Relaxed structures: LaAgGa2Al

In LaAgGa2Al, every Ag atom was replaced by Mg, Cu or Cd. Each began in the structure of LaAgGa2Al, and the atoms and the lattice relaxed within its symmetry.

LaAgGa2Al (I-4m2), relaxed in LDA (VASP):
{"group": "I-4m2", "cell": {"a": 4.213, "c": 10.889}, "sites": [["Ag", "2c", 0, 0.5, 0.25], ["Al", "2d", 0, 0.5, 0.75], ["Ga", "4e", 0, 0, 0.3876], ["La", "2a", 0, 0, 0]]}

LaAgGa2Al (I-4m2), relaxed in r2SCAN+D3(BJ) (VASP):
{"group": "I-4m2", "cell": {"a": 4.274, "c": 10.988}, "sites": [["Ag", "2c", 0, 0.5, 0.25], ["Al", "2d", 0, 0.5, 0.75], ["Ga", "4e", 0, 0, 0.3871], ["La", "2a", 0, 0, 0]]}

LaAgGa2Al (I-4m2), relaxed in HSE06 (our DFT code):
{"group": "I-4m2", "cell": {"a": 4.308, "c": 11.096}, "sites": [["Ag", "2c", 0, 0.5, 0.25], ["Al", "2d", 0, 0.5, 0.75], ["Ga", "4e", 0, 0, 0.3875], ["La", "2a", 0, 0, 0]]}

LaMgGa2Al (I-4m2), relaxed in LDA (VASP):
{"group": "I-4m2", "cell": {"a": 4.268, "c": 11.139}, "sites": [["Al", "2d", 0, 0.5, 0.75], ["Ga", "4e", 0, 0, 0.39], ["La", "2a", 0, 0, 0], ["Mg", "2c", 0, 0.5, 0.25]]}

LaMgGa2Al (I-4m2), relaxed in BEEF-vdW (VASP):
{"group": "I-4m2", "cell": {"a": 4.365, "c": 11.467}, "sites": [["Al", "2d", 0, 0.5, 0.75], ["Ga", "4e", 0, 0, 0.3894], ["La", "2a", 0, 0, 0], ["Mg", "2c", 0, 0.5, 0.25]]}

LaMgGa2Al (I-4m2), relaxed in r2SCAN+D3(BJ) (VASP):
{"group": "I-4m2", "cell": {"a": 4.326, "c": 11.197}, "sites": [["Al", "2d", 0, 0.5, 0.75], ["Ga", "4e", 0, 0, 0.3891], ["La", "2a", 0, 0, 0], ["Mg", "2c", 0, 0.5, 0.25]]}

LaMgGa2Al (I-4m2), relaxed in HSE06 (our DFT code):
{"group": "I-4m2", "cell": {"a": 4.354, "c": 11.327}, "sites": [["Al", "2d", 0, 0.5, 0.75], ["Ga", "4e", 0, 0, 0.3896], ["La", "2a", 0, 0, 0], ["Mg", "2c", 0, 0.5, 0.25]]}

LaCuGa2Al (I-4m2), relaxed in PBEsol (our DFT code):
{"group": "I-4m2", "cell": {"a": 4.176, "c": 10.703}, "sites": [["Al", "2d", 0, 0.5, 0.75], ["Cu", "2c", 0, 0.5, 0.25], ["Ga", "4e", 0, 0, 0.3829], ["La", "2a", 0, 0, 0]]}

LaCuGa2Al (I-4m2), relaxed in LDA (VASP):
{"group": "I-4m2", "cell": {"a": 4.141, "c": 10.588}, "sites": [["Al", "2d", 0, 0.5, 0.75], ["Cu", "2c", 0, 0.5, 0.25], ["Ga", "4e", 0, 0, 0.3827], ["La", "2a", 0, 0, 0]]}

LaCuGa2Al (I-4m2), relaxed in BEEF-vdW (VASP):
{"group": "I-4m2", "cell": {"a": 4.263, "c": 10.859}, "sites": [["Al", "2d", 0, 0.5, 0.75], ["Cu", "2c", 0, 0.5, 0.25], ["Ga", "4e", 0, 0, 0.3824], ["La", "2a", 0, 0, 0]]}

LaCuGa2Al (I-4m2), relaxed in HSE06 (our DFT code):
{"group": "I-4m2", "cell": {"a": 4.233, "c": 10.819}, "sites": [["Al", "2d", 0, 0.5, 0.75], ["Cu", "2c", 0, 0.5, 0.25], ["Ga", "4e", 0, 0, 0.3831], ["La", "2a", 0, 0, 0]]}

LaCdGa2Al (I-4m2), relaxed in PBEsol (our DFT code):
{"group": "I-4m2", "cell": {"a": 4.317, "c": 11.136}, "sites": [["Al", "2d", 0, 0.5, 0.75], ["Cd", "2c", 0, 0.5, 0.25], ["Ga", "4e", 0, 0, 0.3901], ["La", "2a", 0, 0, 0]]}

LaCdGa2Al (I-4m2), relaxed in LDA (VASP):
{"group": "I-4m2", "cell": {"a": 4.283, "c": 11.0}, "sites": [["Al", "2d", 0, 0.5, 0.75], ["Cd", "2c", 0, 0.5, 0.25], ["Ga", "4e", 0, 0, 0.39], ["La", "2a", 0, 0, 0]]}

LaCdGa2Al (I-4m2), relaxed in BEEF-vdW (VASP):
{"group": "I-4m2", "cell": {"a": 4.408, "c": 11.389}, "sites": [["Al", "2d", 0, 0.5, 0.75], ["Cd", "2c", 0, 0.5, 0.25], ["Ga", "4e", 0, 0, 0.3902], ["La", "2a", 0, 0, 0]]}

LaCdGa2Al (I-4m2), relaxed in HSE06 (our DFT code):
{"group": "I-4m2", "cell": {"a": 4.381, "c": 11.206}, "sites": [["Al", "2d", 0, 0.5, 0.75], ["Cd", "2c", 0, 0.5, 0.25], ["Ga", "4e", 0, 0, 0.3896], ["La", "2a", 0, 0, 0]]}

LaCuGa2Al (I-4m2), held on the lattice of LaAgGa2Al, relaxed in r2SCAN (our DFT code):
{"group": "I-4m2", "cell": {"a": 4.306, "c": 11.041}, "sites": [["Al", "2d", 0, 0.5, 0.75], ["Cu", "2c", 0, 0.5, 0.25], ["Ga", "4e", 0, 0, 0.3815], ["La", "2a", 0, 0, 0]]}

LaCuGa2Al (I-4m2), held on the lattice of LaAgGa2Al, relaxed in PBEsol (our DFT code):
{"group": "I-4m2", "cell": {"a": 4.251, "c": 11.001}, "sites": [["Al", "2d", 0, 0.5, 0.75], ["Cu", "2c", 0, 0.5, 0.25], ["Ga", "4e", 0, 0, 0.3826], ["La", "2a", 0, 0, 0]]}

LaCuGa2Al (I-4m2), held on the lattice of LaAgGa2Al, relaxed in LDA (VASP):
{"group": "I-4m2", "cell": {"a": 4.213, "c": 10.889}, "sites": [["Al", "2d", 0, 0.5, 0.75], ["Cu", "2c", 0, 0.5, 0.25], ["Ga", "4e", 0, 0, 0.3825], ["La", "2a", 0, 0, 0]]}

LaCuGa2Al (I-4m2), held on the lattice of LaAgGa2Al, relaxed in BEEF-vdW (VASP):
{"group": "I-4m2", "cell": {"a": 4.347, "c": 11.184}, "sites": [["Al", "2d", 0, 0.5, 0.75], ["Cu", "2c", 0, 0.5, 0.25], ["Ga", "4e", 0, 0, 0.3823], ["La", "2a", 0, 0, 0]]}

LaCuGa2Al (I-4m2), held on the lattice of LaAgGa2Al, relaxed in HSE06 (our DFT code):
{"group": "I-4m2", "cell": {"a": 4.308, "c": 11.096}, "sites": [["Al", "2d", 0, 0.5, 0.75], ["Cu", "2c", 0, 0.5, 0.25], ["Ga", "4e", 0, 0, 0.3829], ["La", "2a", 0, 0, 0]]}
